Relaxed structures: CdI2

Biaxial strain was applied to a sheet of CdI2 in its plane. Positive strain is tensile. Only the atoms relaxed in the strained cells.

A sheet of CdI2, -2% biaxial strain in its plane, relaxed in r2SCAN (VASP):
3
Lattice="4.201 0 0 -2.1005 3.6382 0 0 0 16.6282" pbc="T T F"
I 2.1 1.213 6.558
Cd 0 0 8.314
I 0 2.425 10.07

A sheet of CdI2, -2% biaxial strain in its plane, relaxed in PBE (GPAW):
3
Lattice="4.238 0 0 -2.119 3.6703 0 0 0 16.6282" pbc="T T F"
I 2.119 1.223 6.558
Cd 0 0 8.314
I 0 2.447 10.071

A sheet of CdI2, -2% biaxial strain in its plane, relaxed in PW91 (Quantum ESPRESSO):
3
Lattice="4.2357 0 0 -2.1179 3.6683 0 0 0 16.6282" pbc="T T F"
I 2.118 1.223 6.555
Cd 0 0 8.314
I 0 2.446 10.073

A sheet of CdI2, -2% biaxial strain in its plane, relaxed in LDA (CP2K):
3
Lattice="4.1035 0 0 -2.0518 3.5538 0 0 0 16.6282" pbc="T T F"
I 2.052 1.185 6.566
Cd 0 0 8.314
I 0 2.369 10.062

A sheet of CdI2, -1% biaxial strain in its plane, relaxed in r2SCAN (VASP):
3
Lattice="4.2439 0 0 -2.1219 3.6753 0 0 0 16.6282" pbc="T T F"
I 2.122 1.225 6.577
Cd 0 0 8.314
I 0 2.45 10.051

A sheet of CdI2, -1% biaxial strain in its plane, relaxed in PBE (GPAW):
3
Lattice="4.2813 0 0 -2.1406 3.7077 0 0 0 16.6282" pbc="T T F"
I 2.141 1.236 6.576
Cd 0 0 8.314
I 0 2.472 10.052

A sheet of CdI2, -1% biaxial strain in its plane, relaxed in PW91 (Quantum ESPRESSO):
3
Lattice="4.279 0 0 -2.1395 3.7057 0 0 0 16.6282" pbc="T T F"
I 2.139 1.235 6.574
Cd 0 0 8.314
I 0 2.47 10.054

A sheet of CdI2, -1% biaxial strain in its plane, relaxed in LDA (CP2K):
3
Lattice="4.1454 0 0 -2.0727 3.59 0 0 0 16.6282" pbc="T T F"
I 2.073 1.197 6.585
Cd 0 0 8.314
I 0 2.393 10.043

A sheet of CdI2, +1% biaxial strain in its plane, relaxed in r2SCAN (VASP):
3
Lattice="4.3296 0 0 -2.1648 3.7495 0 0 0 16.6282" pbc="T T F"
I 2.165 1.25 6.613
Cd 0 0 8.314
I 0 2.5 10.015

A sheet of CdI2, +1% biaxial strain in its plane, relaxed in PBE (GPAW):
3
Lattice="4.3678 0 0 -2.1839 3.7826 0 0 0 16.6282" pbc="T T F"
I 2.184 1.261 6.613
Cd 0 0 8.314
I 0 2.522 10.015

A sheet of CdI2, +1% biaxial strain in its plane, relaxed in PW91 (Quantum ESPRESSO):
3
Lattice="4.3654 0 0 -2.1827 3.7805 0 0 0 16.6282" pbc="T T F"
I 2.183 1.26 6.611
Cd 0 0 8.314
I 0 2.52 10.017

A sheet of CdI2, +1% biaxial strain in its plane, relaxed in LDA (CP2K):
3
Lattice="4.2291 0 0 -2.1146 3.6625 0 0 0 16.6282" pbc="T T F"
I 2.115 1.221 6.622
Cd 0 0 8.314
I 0 2.442 10.006

A sheet of CdI2, +2% biaxial strain in its plane, relaxed in r2SCAN (VASP):
3
Lattice="4.3725 0 0 -2.1862 3.7867 0 0 0 16.6282" pbc="T T F"
I 2.186 1.262 6.631
Cd 0 0 8.314
I 0 2.524 9.997

A sheet of CdI2, +2% biaxial strain in its plane, relaxed in PBE (GPAW):
3
Lattice="4.411 0 0 -2.2055 3.8201 0 0 0 16.6282" pbc="T T F"
I 2.206 1.273 6.632
Cd 0 0 8.314
I 0 2.547 9.997

A sheet of CdI2, +2% biaxial strain in its plane, relaxed in PW91 (Quantum ESPRESSO):
3
Lattice="4.4086 0 0 -2.2043 3.818 0 0 0 16.6282" pbc="T T F"
I 2.204 1.273 6.63
Cd 0 0 8.314
I 0 2.545 9.998

A sheet of CdI2, +2% biaxial strain in its plane, relaxed in LDA (CP2K):
3
Lattice="4.271 0 0 -2.1355 3.6988 0 0 0 16.6282" pbc="T T F"
I 2.136 1.233 6.641
Cd 0 0 8.314
I 0 2.466 9.987
